Computed properties of Zn8S3Se4Te (P4/mmm)

Zn8S3Se4Te was built from Pb8S3Se4Te (P4/mmm; itself made from Pb2SSe by substitution) by replacing Pb by Ge, then replacing Ge by Zn.

How was it computed?
The geometry is from r2SCAN (VASP, 500 eV cutoff) under symmetry constraints. Values from PBEsol (VASP) follow a separate relaxation.

Computing times, on virtual CPUs of a shared Intel Xeon server
Method | k-points | One run
r2SCAN (VASP) | 8×8×2 | 3.9 min on 12 CPUs
PBEsol (VASP) | 8×8×2 | 3.1 min on 4 CPUs
HSE06 (VASP) | 4×4×1 | 9.7 min on 16 CPUs
HSEsol (VASP) | 4×4×1 | 10 min on 16 CPUs
One run is the wall time to compute the 16-atom cell from scratch, at fixed geometry with those k-points, plus any analysis of its bands, orbitals and charges, which differs between methods.

A machine-learned potential finds that this structure, once disturbed, distorts and gains at least 241 meV per atom. The formation energy's elemental references include the S8 molecule. Optical values are for the mean permittivity over polarisations, from direct transitions, broadened by 0.1 eV or more, and lack excitons, local fields and phonons. They have a k-mesh of their own (12×12×4), which can leave them a few per cent off. Free electrons have Gaussian fillings of 0.2 eV here, and an assumed damping of 0.1 eV. In tests on transparent crystals, the index at 589 nm was typically 11% too high in PBEsol and 6% too high in r2SCAN. In tests on known metals, the reflectance of orange or red light was typically 5 points off, but up to 30 in coloured ones such as copper and gold. In tests on known crystals, the index and extinction at 193 nm were typically 0.1 off, and at times 0.6.

Where are the atoms?
data_Zn8S3Se4Te
_symmetry_space_group_name_H-M 'P4/mmm'
_symmetry_Int_Tables_number 123
_cell_length_a 3.745
_cell_length_b 3.745
_cell_length_c 21.288
_cell_angle_alpha 90
_cell_angle_beta 90
_cell_angle_gamma 90
loop_
_atom_site_label
_atom_site_fract_x
_atom_site_fract_y
_atom_site_fract_z
S1 0 0 0.2396
S2 0 0 0
Se1 0.5 0.5 0.3621
Se2 0.5 0.5 0.1204
Te1 0 0 0.5
Zn1 0 0 0.3538
Zn2 0.5 0.5 0.2419
Zn3 0 0 0.1189
Zn4 0.5 0.5 0
Zn5 0.5 0.5 0.5

What does the calculation predict?
Property | Method and value
Formation energy (eV/atom) | r2SCAN gives −0.511, PBEsol gives −0.397
Volume per atom (Å³) | r2SCAN gives 18.66, PBEsol gives 18.11
Reflectance at 589 nm (%) | r2SCAN gives 30.6, PBEsol gives 34.9
Refractive index at 589 nm | r2SCAN gives 3.45, PBEsol gives 3.85
Extinction coefficient at 193 nm | r2SCAN gives 2.12, PBEsol gives 2.15

It has no band gap in r2SCAN.